Orthorhombic Er3Ni2GeP from first principles

The starting structure is that of Sm3Ru2Ge2 (Pbcm), with Sm replaced by Er, Ru replaced by Ni, and the Ge on one of its sites replaced by P.

VASP relaxed the atoms and the lattice in PBE, with PBE PAW potentials (P, Ni_pv, Ge_d, Er_3), a 520 eV cutoff, Gaussian smearing of 0.1 eV and 5×4×2 k-points along the computed cell's own vectors. The spins are collinear and spin–orbit coupling is left out, so no moment has an orbital part. An atom's moment is the part within a sphere round it, so the atoms' moments needn't add up to the cell's.

Computing times, on virtual CPUs of a shared Intel Xeon server
Method | k-points | Work | Runs | Total CPU time
PBE (VASP) | 5×4×2 | 1 cell of 28 atoms, relaxed | 5 | 12 h
A total includes any relaxation, mostly from another method's geometry, and further runs for band edges, spin states, other properties or references, whose cells and meshes can differ.

The 4f electrons of Er are frozen in the core, as in Er³⁺, so no computed moment includes theirs. By Hund's rules the free ion has 9 μB, from spin and orbit together, and a crystal's field can lower that. The PBE formation energy is against the pure elements, each relaxed by the same method, and has no fitted corrections. In a test on known compounds, such values lay typically 0.05 eV per atom from measured enthalpies, and over 0.18 in one case of ten. It doesn't show whether the crystal is stable against other compounds.

The crystal is orthorhombic, Pbcm (No. 57), with a = 5.440 Å, b = 7.559 Å, c = 12.445 Å. These and the sites are of the conventional cell, and the computed one has 28 atoms.

Element | Site | Position | Spin moment in PBE, without the 4f electrons of Er (μB)
P | 4d | 0.1437, 0.3937, 1/4 | 0.00
Ni | 8e | 0.3665, 0.4573, 0.0977 | 0.00
Ge | 4c | 0.6512, 1/4, 0 | 0.00
Er | 8e | 0.1399, 0.1021, 0.1037 | 0.00
Er | 4d | 0.6313, 0.2460, 1/4 | 0.00

Net spin moment of the 28-atom cell, without the 4f electrons of Er: PBE gives 0.00 μB
Formation energy: PBE gives −0.884 eV/atom
Volume: PBE gives 18.28 Å³ per atom

In PBE the state given has no atom with a moment of 0.1 μB or more, and no gap or one of under 0.1 eV. Its spins started with sizes of 1.5 μB on Ni. The crystal was first relaxed from a start with parallel spins, and two other patterns of signs were then tried at that geometry. Both ended with much the same moments as the first. An order that wasn't tried may lie lower. The relaxation kept the symmetry of the atoms and their starting spins. Any distortions of under 0.02 Å were then averaged out.